Relaxed structures: Ru7PtNi2

In Ru7PtNi2, every Pt atom was replaced by Rh or Ir. Each began in the structure of Ru7PtNi2, and the atoms and the lattice relaxed within its symmetry.

Ru7PtNi2 (P3m1), relaxed in PBEsol:
{"group": "P3m1", "cell": {"a": 2.679, "c": 20.969}, "sites": [["Ni", "1c", "2/3", "1/3", 0.0562], ["Ni", "1c", "2/3", "1/3", 0.2457], ["Pt", "1a", 0, 0, 0.7526], ["Ru", "1a", 0, 0, 0.1508], ["Ru", "1a", 0, 0, 0.3428], ["Ru", "1a", 0, 0, 0.5445], ["Ru", "1a", 0, 0, 0.9588], ["Ru", "1c", "2/3", "1/3", 0.443], ["Ru", "1c", "2/3", "1/3", 0.644], ["Ru", "1c", "2/3", "1/3", 0.8615]]}

Ru7IrNi2 (P3m1), relaxed in PBEsol:
{"group": "P3m1", "cell": {"a": 2.675, "c": 20.852}, "sites": [["Ir", "1a", 0, 0, 0.7527], ["Ni", "1c", "2/3", "1/3", 0.0549], ["Ni", "1c", "2/3", "1/3", 0.2457], ["Ru", "1a", 0, 0, 0.1502], ["Ru", "1a", 0, 0, 0.3436], ["Ru", "1a", 0, 0, 0.5463], ["Ru", "1a", 0, 0, 0.9569], ["Ru", "1c", "2/3", "1/3", 0.4441], ["Ru", "1c", "2/3", "1/3", 0.648], ["Ru", "1c", "2/3", "1/3", 0.8575]]}
